Relaxed structures: ScPt2Si2

Films of ScPt2Si2 with (100) faces were cut to different thicknesses. Each has the bulk's composition, and bare surfaces. Indices refer to the conventional cell of the ordered crystal (P4/nmm). The in-plane lattice was held at the bulk's, and all atoms relaxed.

The (100) surface of ScPt2Si2 (P4/nmm), 5.8 Å film, relaxed in r2SCAN:
15
Lattice="3.9144 0 0 0 10.5361 0 0 0 16.8742" pbc="T T F"
Si 1.957 9.221 6.203
Pt 0 10.482 6.451
Si 0 5.376 6.564
Sc 1.957 2.318 6.745
Pt 1.957 6.782 6.666
Si 0 1.308 8.437
Pt 0 3.709 8.437
Si 1.957 5.173 8.437
Sc 0 8.229 8.437
Pt 1.957 10.42 8.437
Sc 1.957 2.318 10.13
Pt 1.957 6.782 10.208
Si 0 5.376 10.31
Pt 0 10.482 10.423
Si 1.957 9.221 10.671

The (100) surface of ScPt2Si2 (P4/nmm), 5.8 Å film, relaxed in PBEsol:
15
Lattice="3.8765 0 0 0 10.6058 0 0 0 16.8742" pbc="T T F"
Si 1.938 9.251 6.22
Pt 0 10.545 6.457
Si 0 5.427 6.58
Pt 1.938 6.845 6.707
Sc 1.938 2.344 6.774
Si 0 1.317 8.437
Pt 0 3.718 8.437
Si 1.938 5.194 8.437
Sc 0 8.303 8.437
Pt 1.938 10.485 8.437
Sc 1.938 2.344 10.101
Pt 1.938 6.845 10.167
Si 0 5.427 10.294
Pt 0 10.545 10.417
Si 1.938 9.251 10.654

The (100) surface of ScPt2Si2 (P4/nmm), 7.7 Å film, relaxed in r2SCAN:
20
Lattice="3.9144 0 0 0 10.5361 0 0 0 18.8113" pbc="T T F"
Si 1.957 9.357 6.099
Pt 0 0.008 6.476
Si 0 5.575 6.521
Pt 1.957 6.943 6.62
Sc 1.957 2.48 6.799
Pt 0 3.851 8.281
Sc 0 8.239 8.323
Pt 1.957 0.025 8.427
Si 1.957 5.35 8.44
Si 0 1.464 8.465
Si 1.957 9.073 10.346
Si 0 5.186 10.371
Pt 0 10.511 10.384
Sc 1.957 2.298 10.489
Pt 1.957 6.685 10.53
Sc 0 8.056 12.012
Pt 0 3.593 12.191
Si 1.957 4.961 12.29
Pt 1.957 10.528 12.335
Si 0 1.179 12.712

The (100) surface of ScPt2Si2 (P4/nmm), 7.7 Å film, relaxed in PBEsol:
20
Lattice="3.8765 0 0 0 10.6058 0 0 0 18.8113" pbc="T T F"
Si 1.938 9.38 6.127
Pt 0 0.002 6.489
Si 0 5.605 6.544
Pt 1.938 6.989 6.65
Sc 1.938 2.49 6.83
Pt 0 3.86 8.29
Sc 0 8.308 8.344
Pt 1.938 0.017 8.427
Si 0 1.476 8.476
Si 1.938 5.382 8.453
Si 1.938 9.13 10.336
Si 0 5.224 10.358
Pt 0 10.589 10.384
Sc 1.938 2.298 10.468
Pt 1.938 6.745 10.522
Sc 0 8.115 11.982
Pt 0 3.617 12.162
Si 1.938 5.001 12.268
Pt 1.938 10.604 12.323
Si 0 1.226 12.684

The (100) surface of ScPt2Si2 (P4/nmm), 9.7 Å film, relaxed in r2SCAN:
25
Lattice="3.9144 0 0 0 10.5361 0 0 0 20.7485" pbc="T T F"
Si 1.957 9.321 6.119
Si 0 5.455 6.43
Pt 1.957 6.879 6.518
Pt 0 10.488 6.52
Sc 1.957 2.264 6.7
Pt 0 3.777 8.261
Si 1.957 5.256 8.316
Sc 0 8.091 8.341
Si 0 1.408 8.47
Pt 1.957 10.478 8.466
Sc 1.957 2.527 10.374
Si 0 5.103 10.374
Pt 1.957 6.563 10.374
Si 1.957 8.922 10.374
Pt 0 10.465 10.374
Si 0 1.408 12.279
Pt 1.957 10.478 12.282
Si 1.957 5.256 12.432
Sc 0 8.091 12.408
Pt 0 3.777 12.487
Sc 1.957 2.264 14.048
Pt 1.957 6.879 14.23
Pt 0 10.488 14.228
Si 0 5.455 14.318
Si 1.957 9.321 14.63

The (100) surface of ScPt2Si2 (P4/nmm), 9.7 Å film, relaxed in PBEsol:
25
Lattice="3.8765 0 0 0 10.6058 0 0 0 20.7485" pbc="T T F"
Si 1.938 9.335 6.14
Si 0 5.508 6.491
Pt 0 10.541 6.53
Pt 1.938 6.926 6.597
Sc 1.938 2.312 6.777
Pt 0 3.781 8.285
Si 1.938 5.274 8.369
Sc 0 8.191 8.375
Si 0 1.419 8.494
Pt 1.938 10.566 8.464
Sc 1.938 2.464 10.374
Si 0 5.143 10.374
Pt 1.938 6.652 10.374
Si 1.938 8.996 10.374
Pt 0 10.514 10.374
Si 0 1.419 12.254
Pt 1.938 10.566 12.285
Si 1.938 5.274 12.379
Sc 0 8.191 12.373
Pt 0 3.781 12.463
Sc 1.938 2.312 13.971
Pt 1.938 6.926 14.151
Pt 0 10.541 14.219
Si 0 5.508 14.257
Si 1.938 9.335 14.608

The (100) surface of ScPt2Si2 (P4/nmm), 11.6 Å film, relaxed in r2SCAN:
30
Lattice="3.9144 0 0 0 10.5361 0 0 0 22.6856" pbc="T T F"
Si 1.957 9.377 6.094
Si 0 5.553 6.399
Pt 1.957 6.96 6.529
Pt 0 10.519 6.543
Sc 1.957 2.255 6.681
Pt 0 3.809 8.149
Si 1.957 5.287 8.28
Sc 0 8.165 8.346
Si 0 1.458 8.48
Pt 1.957 10.531 8.489
Si 0 5.175 10.226
Pt 1.957 6.615 10.349
Pt 0 0.006 10.402
Sc 1.957 2.589 10.352
Si 1.957 8.979 10.387
Si 0 1.557 12.298
Pt 0 3.922 12.336
Sc 0 7.947 12.334
Pt 1.957 10.53 12.283
Si 1.957 5.362 12.46
Pt 0 0.005 14.197
Si 1.957 9.078 14.205
Sc 1.957 2.371 14.339
Si 0 5.249 14.406
Pt 1.957 6.727 14.536
Sc 0 8.281 16.005
Pt 1.957 0.018 16.143
Pt 0 3.577 16.157
Si 1.957 4.983 16.286
Si 0 1.159 16.591

The (100) surface of ScPt2Si2 (P4/nmm), 11.6 Å film, relaxed in PBEsol:
30
Lattice="3.8765 0 0 0 10.6058 0 0 0 22.6856" pbc="T T F"
Si 1.938 9.413 6.128
Si 0 5.601 6.459
Pt 1.938 7.017 6.594
Pt 0 10.591 6.568
Sc 1.938 2.282 6.742
Pt 0 3.823 8.181
Si 1.938 5.32 8.328
Sc 0 8.25 8.384
Pt 1.938 0.007 8.5
Si 0 1.476 8.516
Si 0 5.214 10.254
Sc 1.938 2.557 10.368
Pt 1.938 6.69 10.36
Si 1.938 9.042 10.396
Pt 0 10.588 10.407
Pt 1.938 0.017 12.279
Si 0 1.564 12.29
Pt 0 3.916 12.326
Sc 0 8.049 12.317
Si 1.938 5.392 12.432
Si 1.938 9.13 14.169
Pt 0 10.599 14.185
Sc 1.938 2.356 14.302
Si 0 5.286 14.358
Pt 1.938 6.783 14.504
Sc 0 8.324 15.944
Pt 1.938 0.015 16.118
Pt 0 3.589 16.092
Si 1.938 5.005 16.226
Si 0 1.193 16.557
